Computed properties of Pd9InSn2 (P-3m1)

This crystal was modelled from Pd3Sn (Pm-3m) by replacing 33.3% of the Sn by In in an ordered pattern.

Method
The geometry is from r2SCAN (our DFT code, 500 eV cutoff) under symmetry constraints. Values from the hybrid HSE06 (our DFT code), PBEsol (our DFT code) and the machine-learned potential PET-OMat-S follow a separate relaxation.

Computing times, on virtual CPUs of a shared AMD EPYC server
Method | k-points | One run
r2SCAN (our DFT code) | 6×6×4 | 52 s on 1 CPU
r2SCAN (VASP) | 6×6×4 | not given
PBEsol (our DFT code) | 6×6×4 | 38 s on 1 CPU
revTPSS (VASP) | 6×6×4 | not given
HSE06 (our DFT code) | 6×6×4 | 45 s on 8 CPUs
PET-OMat-S | n/a | under 1 s on 1 CPU
One run is the wall time to compute the 12-atom cell from scratch, at fixed geometry with those k-points, plus any analysis of its bands, orbitals and charges, which differs between methods.

HSE06 tends to make a metal's bands too wide and its moments too large, so a GGA is often nearer to measurement. The density of states is a broadened average over interpolated bands, and can be 20% or more from the value at the Fermi level itself.

Structure
The crystal is trigonal (P-3m1). Its primitive cell in POSCAR format:
Pd9InSn2
1.0
3.9983 0 3.9983
0 3.9983 3.9983
-4.0046 -4.0046 4.0046
Pd In Sn
9 1 2
Direct
0 0.5 0
0.3338 0.8331 0.3343
0.6662 0.1669 0.6657
0.5 0 0
0.8331 0.3338 0.3343
0.1669 0.6662 0.6657
0.1669 0.1669 0.6657
0.5 0.5 0
0.8331 0.8331 0.3343
0 0 0
0.3333 0.3333 0.3309
0.6667 0.6667 0.6691

Properties
Property | r2SCAN | HSE06 | PBEsol | PET-OMat-S
Formation energy (eV/atom) | −0.497 | −0.662 | −0.511 | −0.499
Volume per atom (Å³) | 16.01 | 15.99 | 15.67 | 16.47
Bulk modulus (GPa) | n/a | 161 | 178 | 143
Density of states within 0.4 eV of E_F (states/eV per atom) | 0.57 | 0.35 | 0.62 | n/a
Shear modulus (GPa) | n/a | 58 | 55 | 50
Debye temperature from elasticity (K) | n/a | 299 | 293 | 279

It has no band gap in r2SCAN, and the states at the Fermi level are mainly Pd d. It has none in HSE06 either.

Stability
At 0 K, r2SCAN finds no imaginary vibration at the zone centre.